Relaxed structures: InLiO

One point defect at a time was put into InLiO: In-on-Li antisite; In vacancy. The perfect cell has 24 atoms. Its lattice was held, and the atoms relaxed.

A neutral In vacancy in InLiO (P4/mmm), 24-atom cell, relaxed in PBEsol (VASP):
{"group": "I4/mmm", "cell": {"a": 8.432, "c": 8.919}, "sites": [["In", "2b", 0, 0, 0.5], ["In", "4c", 0, 0.5, 0], ["In", "8h", 0.2107, 0.2107, 0], ["Li", "16n", 0, 0.2521, 0.26], ["O", "4d", 0, 0.5, 0.25], ["O", "4e", 0, 0, 0.2798], ["O", "8f", 0.25, 0.25, 0.25]]}
